Monoclinic AgGaNBr from first principles

AgGaNBr was derived from AgGaNCl (Cc; itself made from AgGaS2 by substitution) by replacing Cl by Br.

We optimised the atoms and lattice with plane-wave PBE in VASP, keeping the symmetry. We then ran the hybrid PBE0@PBE (GPAW) on the result. For comparison we relaxed it with the machine-learned potential PET-MAD-S 1.6.

Computing times, on virtual CPUs of a shared server
Method | k-points | One run
PBE (VASP) | 6×6×6 | not given
r2SCAN (VASP) | 6×6×6 | not given
PBE0@PBE (GPAW) | 3×3×3 | 2.9 min on 4 CPUs
PET-MAD-S 1.6 | n/a | under 1 s on 1 CPU
One run is the wall time to compute the 8-atom cell from scratch, at fixed geometry with those k-points, plus any analysis of its bands, orbitals and charges, which differs between methods.

The PBE0@PBE k-mesh misses a band edge, which was reached by a step of 0.10 eV along the PBE bands. The formation energy's elemental references include the Br2 molecule.

data_AgGaNBr
_symmetry_space_group_name_H-M 'Cc'
_symmetry_Int_Tables_number 9
_cell_length_a 8.726
_cell_length_b 8.353
_cell_length_c 6.053
_cell_angle_alpha 90
_cell_angle_beta 129.57
_cell_angle_gamma 90
loop_
_atom_site_label
_atom_site_fract_x
_atom_site_fract_y
_atom_site_fract_z
N1 0.3445 0.0959 0.7348
Br1 0.4326 0.3404 0.2808
Ga1 0.3169 0.0754 0.0161
Ag1 0.109 0.2631 0.4433

Ga has 2 Br at 2.54 to 2.77 and 2 N at 1.86 to 1.87 Å.

Band gap (eV): PBE gives 1.10, PBE0@PBE gives 2.89
Formation energy (eV/atom): PBE gives −0.128, PET-MAD-S 1.6 gives −0.265
Volume per atom (Å³): PBE gives 21.25, PET-MAD-S 1.6 gives 20.13
Bulk modulus (GPa): PET-MAD-S 1.6 gives 33
Harmonic-mean electron mass (m_e): PBE gives 0.314

In PBE the gap is nearly direct; the conduction edge is mainly Ga s, Ag d and N s.

At 0 K, PET-MAD-S 1.6 finds no imaginary vibration in a supercell of 64 atoms.